Hexagonal RbCoO2 from first principles

RbCoO2 was derived from NaCoO2 (P63/mmc) by replacing Na by Rb.

Method
We optimised the atoms and lattice with plane-wave PBEsol in VASP, keeping the symmetry. We then ran the hybrid HSE06 (VASP) on the result. For comparison we relaxed it with LDA+U (GPAW; U = 3.3 eV on Co 3d) and the machine-learned potential PET-OMat-S.

Computing times, on virtual CPUs of a shared Intel Xeon server
Method | k-points | One run
PBEsol (VASP) | 9×9×2 | not given
LDA+U (GPAW) | 9×9×2 | 74 s on 2 CPUs
r2SCAN (VASP) | 9×9×2 | not given
mBEEF (VASP) | 9×9×2 | not given
DSH (VASP) | 5×5×1 | not given
HSE06 (VASP) | 7×7×2 | not given
RPA@r2SCAN (VASP) | n/a | not given
HSE06+BSE (VASP) | 9×9×2 | not given
PET-OMat-S | n/a | under 1 s on 1 CPU
One run is the wall time to compute the 8-atom cell from scratch, at fixed geometry with those k-points, plus any analysis of its bands, orbitals and charges, which differs between methods. One run of DSH (VASP) leaves out the run for its permittivity. Semilocal runs correct the energies, forces and stresses of HSE06 (VASP) for a coarse k-mesh, and a single run's time leaves them out. The time of a method with +BSE in its name includes its semilocal bands and screening, but not the run whose gap it borrows. The RPA's time for a cell covers about twenty starts of its program, on the primitive cell and several k-meshes, which count as one run.

The properties listed below are for a state with no moment on Co. The HSE06 k-mesh is coarse, which can put its gap about 0.05 eV off.

Structure
{"space_group": "P63/mmc (No. 194)", "abc_angstrom": [3.026, 3.026, 11.832], "angles": [90, 90, 120], "sites": [["O", "4f", 0.6667, 0.3333, 0.0756], ["Rb", "2c", 0.3333, 0.6667, 0.25], ["Co", "2a", 0, 0, 0]]}

Co has 6 O at 1.96 Å.

Stability
At 0 K, PBEsol finds no imaginary vibration at the zone centre. The RPA's numerical error is about 5 meV per atom in a crystal with a clear gap and 15 in one without, or at times three times that, so it doesn't resolve smaller differences. Its formation energies count from magnetic elements whose own energies can be 0.1 to 0.2 eV per atom off. In RPA@r2SCAN (VASP), at the PBEsol geometry and so with some strain energy, this crystal's formation energy from the elements is −1.239 eV/atom.

Properties
Property | PBEsol | HSE06 | LDA+U | PET-OMat-S
Band gap (eV) | 0.81 | 3.83 | 2.21 | n/a
Formation energy (eV/atom) | −1.133 | n/a | n/a | n/a
Volume per atom (Å³) | 11.73 | n/a | 11.38 | 12.44
Bulk modulus (GPa) | 140 | n/a | 158 | 104
Harmonic-mean electron mass (m_e) | n/a | 1.243 | 1.200 | n/a
Harmonic-mean hole mass (m_e) | 5.41 | 2.32 | 2.69 | n/a
Shear modulus (GPa) | 80 | n/a | 93 | 85
Debye temperature from elasticity (K) | 523 | n/a | 558 | 538
Highest TO phonon at Γ (cm⁻¹) | 562 | n/a | 618 | 551

In PBEsol the gap is indirect; the valence edge is mainly Co d; the conduction edge is mainly Co d. In Quantum ESPRESSO, PBEsol gives a band gap of 0.92 eV. The hybrid DSH in the program VASP disagrees on the band gap, giving 5.26 eV. Excitons were added by the Bethe-Salpeter equation (HSE06+BSE, in VASP), on r2SCAN bands moved rigidly to the gap of HSE06. In tests, such excitons' binding energies lay 10 to 90% above those of published calculations. The ions are held still. In a polar crystal their screening weakens the real binding, at times severalfold if it is well under 1 eV. HSE06's gap is often 1 to 3 eV too narrow in a wide-gap crystal, and about 1 eV in a thin film, which puts the excitons too low by as much, and an index up to 15% too high. In HSE06+BSE, the lowest direct exciton's binding energy is 1.66 eV and the lowest bright exciton's energy is 3.60 eV. The binding energy counts from the smallest direct gap, and that exciton is dark or weak.